Relaxed structures: InAl3P2Sb2

Biaxial strain was applied to InAl3P2Sb2 in the (0001) plane. Positive strain is tensile. Indices refer to the conventional cell of the ordered crystal (R3m). The atoms and the rest of the lattice relaxed, so that the only stress is the imposed one.

InAl3P2Sb2 (R3m), relaxed in PBEsol+D3(BJ)+SOC (our DFT code):
{"group": "R3m", "cell": {"a": 4.142, "c": 40.524}, "sites": [["Al", "3a", 0, 0, 0.248], ["Al", "3a", 0, 0, 0.4923], ["Al", "3a", 0, 0, 0.752], ["In", "3a", 0, 0, 0.0071], ["P", "3a", 0, 0, 0.4342], ["P", "3a", 0, 0, 0.6943], ["Sb", "3a", 0, 0, 0.1833], ["Sb", "3a", 0, 0, 0.9387]]}

InAl3P2Sb2 (R3m), relaxed in r2SCAN+D4+SOC (our DFT code):
{"group": "R3m", "cell": {"a": 4.182, "c": 40.929}, "sites": [["Al", "3a", 0, 0, 0.2481], ["Al", "3a", 0, 0, 0.5075], ["Al", "3a", 0, 0, 0.752], ["In", "3a", 0, 0, 0.993], ["P", "3a", 0, 0, 0.3056], ["P", "3a", 0, 0, 0.5654], ["Sb", "3a", 0, 0, 0.0616], ["Sb", "3a", 0, 0, 0.8167]]}

InAl3P2Sb2 (R3m), relaxed in optB88-vdW (SIESTA):
{"group": "R3m", "cell": {"a": 4.25, "c": 41.522}, "sites": [["Al", "3a", 0, 0, 0.248], ["Al", "3a", 0, 0, 0.5073], ["Al", "3a", 0, 0, 0.7521], ["In", "3a", 0, 0, 0.9932], ["P", "3a", 0, 0, 0.3055], ["P", "3a", 0, 0, 0.5652], ["Sb", "3a", 0, 0, 0.0619], ["Sb", "3a", 0, 0, 0.8168]]}

InAl3P2Sb2 (R3m), +0.5% biaxial strain in the (0001) plane, relaxed in HSE06 (our DFT code):
{"group": "R3m", "cell": {"a": 4.214, "c": 40.913}, "sites": [["Al", "3a", 0, 0, 0.2481], ["Al", "3a", 0, 0, 0.5074], ["Al", "3a", 0, 0, 0.7519], ["In", "3a", 0, 0, 0.9929], ["P", "3a", 0, 0, 0.3058], ["P", "3a", 0, 0, 0.5654], ["Sb", "3a", 0, 0, 0.0618], ["Sb", "3a", 0, 0, 0.8168]]}

InAl3P2Sb2 (R3m), +0.5% biaxial strain in the (0001) plane, relaxed in PBEsol (VASP):
{"group": "R3m", "cell": {"a": 4.209, "c": 40.835}, "sites": [["Al", "3a", 0, 0, 0.248], ["Al", "3a", 0, 0, 0.5076], ["Al", "3a", 0, 0, 0.7518], ["In", "3a", 0, 0, 0.9927], ["P", "3a", 0, 0, 0.3058], ["P", "3a", 0, 0, 0.5657], ["Sb", "3a", 0, 0, 0.0615], ["Sb", "3a", 0, 0, 0.8168]]}

InAl3P2Sb2 (R3m), +0.5% biaxial strain in the (0001) plane, relaxed in r2SCAN (our DFT code):
{"group": "R3m", "cell": {"a": 4.219, "c": 40.96}, "sites": [["Al", "3a", 0, 0, 0.2481], ["Al", "3a", 0, 0, 0.5074], ["Al", "3a", 0, 0, 0.7519], ["In", "3a", 0, 0, 0.9929], ["P", "3a", 0, 0, 0.3057], ["P", "3a", 0, 0, 0.5653], ["Sb", "3a", 0, 0, 0.0618], ["Sb", "3a", 0, 0, 0.8168]]}

InAl3P2Sb2 (R3m), +0.5% biaxial strain in the (0001) plane, relaxed in PBEsol+D3(BJ)+SOC (our DFT code):
{"group": "R3m", "cell": {"a": 4.163, "c": 40.402}, "sites": [["Al", "3a", 0, 0, 0.2479], ["Al", "3a", 0, 0, 0.5076], ["Al", "3a", 0, 0, 0.7519], ["In", "3a", 0, 0, 0.9927], ["P", "3a", 0, 0, 0.3058], ["P", "3a", 0, 0, 0.5659], ["Sb", "3a", 0, 0, 0.0615], ["Sb", "3a", 0, 0, 0.8168]]}

InAl3P2Sb2 (R3m), +0.5% biaxial strain in the (0001) plane, relaxed in r2SCAN+D4+SOC (our DFT code):
{"group": "R3m", "cell": {"a": 4.203, "c": 40.822}, "sites": [["Al", "3a", 0, 0, 0.2481], ["Al", "3a", 0, 0, 0.5074], ["Al", "3a", 0, 0, 0.7519], ["In", "3a", 0, 0, 0.9929], ["P", "3a", 0, 0, 0.3057], ["P", "3a", 0, 0, 0.5654], ["Sb", "3a", 0, 0, 0.0617], ["Sb", "3a", 0, 0, 0.8168]]}

InAl3P2Sb2 (R3m), +1% biaxial strain in the (0001) plane, relaxed in HSE06 (our DFT code):
{"group": "R3m", "cell": {"a": 4.235, "c": 40.809}, "sites": [["Al", "3a", 0, 0, 0.2482], ["Al", "3a", 0, 0, 0.4927], ["Al", "3a", 0, 0, 0.7519], ["In", "3a", 0, 0, 0.0072], ["P", "3a", 0, 0, 0.4346], ["P", "3a", 0, 0, 0.6941], ["Sb", "3a", 0, 0, 0.1831], ["Sb", "3a", 0, 0, 0.9381]]}

InAl3P2Sb2 (R3m), +1% biaxial strain in the (0001) plane, relaxed in PBEsol (VASP):
{"group": "R3m", "cell": {"a": 4.23, "c": 40.722}, "sites": [["Al", "3a", 0, 0, 0.248], ["Al", "3a", 0, 0, 0.5075], ["Al", "3a", 0, 0, 0.7517], ["In", "3a", 0, 0, 0.9926], ["P", "3a", 0, 0, 0.3059], ["P", "3a", 0, 0, 0.5658], ["Sb", "3a", 0, 0, 0.0616], ["Sb", "3a", 0, 0, 0.817]]}

InAl3P2Sb2 (R3m), +1% biaxial strain in the (0001) plane, relaxed in r2SCAN (our DFT code):
{"group": "R3m", "cell": {"a": 4.24, "c": 40.857}, "sites": [["Al", "3a", 0, 0, 0.2482], ["Al", "3a", 0, 0, 0.4927], ["Al", "3a", 0, 0, 0.7519], ["In", "3a", 0, 0, 0.0072], ["P", "3a", 0, 0, 0.4346], ["P", "3a", 0, 0, 0.6942], ["Sb", "3a", 0, 0, 0.1831], ["Sb", "3a", 0, 0, 0.9381]]}

InAl3P2Sb2 (R3m), +1% biaxial strain in the (0001) plane, relaxed in PBEsol+D3(BJ)+SOC (our DFT code):
{"group": "R3m", "cell": {"a": 4.184, "c": 40.283}, "sites": [["Al", "3a", 0, 0, 0.2483], ["Al", "3a", 0, 0, 0.4925], ["Al", "3a", 0, 0, 0.7522], ["In", "3a", 0, 0, 0.0074], ["P", "3a", 0, 0, 0.4341], ["P", "3a", 0, 0, 0.6941], ["Sb", "3a", 0, 0, 0.1831], ["Sb", "3a", 0, 0, 0.9384]]}

InAl3P2Sb2 (R3m), +1% biaxial strain in the (0001) plane, relaxed in r2SCAN+D4+SOC (our DFT code):
{"group": "R3m", "cell": {"a": 4.224, "c": 40.717}, "sites": [["Al", "3a", 0, 0, 0.2481], ["Al", "3a", 0, 0, 0.5073], ["Al", "3a", 0, 0, 0.7518], ["In", "3a", 0, 0, 0.9928], ["P", "3a", 0, 0, 0.3058], ["P", "3a", 0, 0, 0.5655], ["Sb", "3a", 0, 0, 0.0619], ["Sb", "3a", 0, 0, 0.8169]]}

InAl3P2Sb2 (R3m), +1.5% biaxial strain in the (0001) plane, relaxed in HSE06 (our DFT code):
{"group": "R3m", "cell": {"a": 4.256, "c": 40.707}, "sites": [["Al", "3a", 0, 0, 0.248], ["Al", "3a", 0, 0, 0.5071], ["Al", "3a", 0, 0, 0.7517], ["In", "3a", 0, 0, 0.9927], ["P", "3a", 0, 0, 0.306], ["P", "3a", 0, 0, 0.5655], ["Sb", "3a", 0, 0, 0.062], ["Sb", "3a", 0, 0, 0.817]]}

InAl3P2Sb2 (R3m), +1.5% biaxial strain in the (0001) plane, relaxed in PBEsol (VASP):
{"group": "R3m", "cell": {"a": 4.251, "c": 40.611}, "sites": [["Al", "3a", 0, 0, 0.2479], ["Al", "3a", 0, 0, 0.5074], ["Al", "3a", 0, 0, 0.7516], ["In", "3a", 0, 0, 0.9925], ["P", "3a", 0, 0, 0.306], ["P", "3a", 0, 0, 0.5658], ["Sb", "3a", 0, 0, 0.0617], ["Sb", "3a", 0, 0, 0.8171]]}

InAl3P2Sb2 (R3m), +1.5% biaxial strain in the (0001) plane, relaxed in r2SCAN (our DFT code):
{"group": "R3m", "cell": {"a": 4.261, "c": 40.756}, "sites": [["Al", "3a", 0, 0, 0.2481], ["Al", "3a", 0, 0, 0.5071], ["Al", "3a", 0, 0, 0.7517], ["In", "3a", 0, 0, 0.9927], ["P", "3a", 0, 0, 0.3059], ["P", "3a", 0, 0, 0.5654], ["Sb", "3a", 0, 0, 0.062], ["Sb", "3a", 0, 0, 0.817]]}

InAl3P2Sb2 (R3m), +1.5% biaxial strain in the (0001) plane, relaxed in PBEsol+D3(BJ)+SOC (our DFT code):
{"group": "R3m", "cell": {"a": 4.204, "c": 40.166}, "sites": [["Al", "3a", 0, 0, 0.2478], ["Al", "3a", 0, 0, 0.5074], ["Al", "3a", 0, 0, 0.7516], ["In", "3a", 0, 0, 0.9925], ["P", "3a", 0, 0, 0.306], ["P", "3a", 0, 0, 0.566], ["Sb", "3a", 0, 0, 0.0617], ["Sb", "3a", 0, 0, 0.817]]}

InAl3P2Sb2 (R3m), +1.5% biaxial strain in the (0001) plane, relaxed in r2SCAN+D4+SOC (our DFT code):
{"group": "R3m", "cell": {"a": 4.245, "c": 40.614}, "sites": [["Al", "3a", 0, 0, 0.2483], ["Al", "3a", 0, 0, 0.4928], ["Al", "3a", 0, 0, 0.752], ["In", "3a", 0, 0, 0.0073], ["P", "3a", 0, 0, 0.4345], ["P", "3a", 0, 0, 0.6941], ["Sb", "3a", 0, 0, 0.183], ["Sb", "3a", 0, 0, 0.938]]}

InAl3P2Sb2 (R3m), +1.5% biaxial strain in the (0001) plane, relaxed in optB88-vdW (SIESTA):
{"group": "R3m", "cell": {"a": 4.314, "c": 41.21}, "sites": [["Al", "3a", 0, 0, 0.2482], ["Al", "3a", 0, 0, 0.493], ["Al", "3a", 0, 0, 0.7522], ["In", "3a", 0, 0, 0.0071], ["P", "3a", 0, 0, 0.4346], ["P", "3a", 0, 0, 0.6942], ["Sb", "3a", 0, 0, 0.1829], ["Sb", "3a", 0, 0, 0.9378]]}

InAl3P2Sb2 (R3m), +1.5% biaxial strain in the (0001) plane, other dimensions held, relaxed in HSE06 (our DFT code):
{"group": "R3m", "cell": {"a": 4.256, "c": 41.019}, "sites": [["Al", "3a", 0, 0, 0.2481], ["Al", "3a", 0, 0, 0.5072], ["Al", "3a", 0, 0, 0.7518], ["In", "3a", 0, 0, 0.9928], ["P", "3a", 0, 0, 0.3058], ["P", "3a", 0, 0, 0.5653], ["Sb", "3a", 0, 0, 0.0619], ["Sb", "3a", 0, 0, 0.8169]]}

InAl3P2Sb2 (R3m), +1.5% biaxial strain in the (0001) plane, other dimensions held, relaxed in PBEsol (VASP):
{"group": "R3m", "cell": {"a": 4.251, "c": 40.95}, "sites": [["Al", "3a", 0, 0, 0.2481], ["Al", "3a", 0, 0, 0.5075], ["Al", "3a", 0, 0, 0.7517], ["In", "3a", 0, 0, 0.9926], ["P", "3a", 0, 0, 0.3059], ["P", "3a", 0, 0, 0.5656], ["Sb", "3a", 0, 0, 0.0617], ["Sb", "3a", 0, 0, 0.817]]}

InAl3P2Sb2 (R3m), +1.5% biaxial strain in the (0001) plane, other dimensions held, relaxed in r2SCAN (our DFT code):
{"group": "R3m", "cell": {"a": 4.261, "c": 41.065}, "sites": [["Al", "3a", 0, 0, 0.2482], ["Al", "3a", 0, 0, 0.5072], ["Al", "3a", 0, 0, 0.7518], ["In", "3a", 0, 0, 0.9928], ["P", "3a", 0, 0, 0.3058], ["P", "3a", 0, 0, 0.5653], ["Sb", "3a", 0, 0, 0.062], ["Sb", "3a", 0, 0, 0.8169]]}

InAl3P2Sb2 (R3m), +1.5% biaxial strain in the (0001) plane, other dimensions held, relaxed in PBEsol+D3(BJ)+SOC (our DFT code):
{"group": "R3m", "cell": {"a": 4.204, "c": 40.525}, "sites": [["Al", "3a", 0, 0, 0.2479], ["Al", "3a", 0, 0, 0.5074], ["Al", "3a", 0, 0, 0.7517], ["In", "3a", 0, 0, 0.9927], ["P", "3a", 0, 0, 0.3059], ["P", "3a", 0, 0, 0.5658], ["Sb", "3a", 0, 0, 0.0616], ["Sb", "3a", 0, 0, 0.8169]]}

InAl3P2Sb2 (R3m), +1.5% biaxial strain in the (0001) plane, other dimensions held, relaxed in r2SCAN+D4+SOC (our DFT code):
{"group": "R3m", "cell": {"a": 4.245, "c": 40.929}, "sites": [["Al", "3a", 0, 0, 0.2482], ["Al", "3a", 0, 0, 0.4927], ["Al", "3a", 0, 0, 0.7519], ["In", "3a", 0, 0, 0.0072], ["P", "3a", 0, 0, 0.4346], ["P", "3a", 0, 0, 0.6942], ["Sb", "3a", 0, 0, 0.1831], ["Sb", "3a", 0, 0, 0.9381]]}
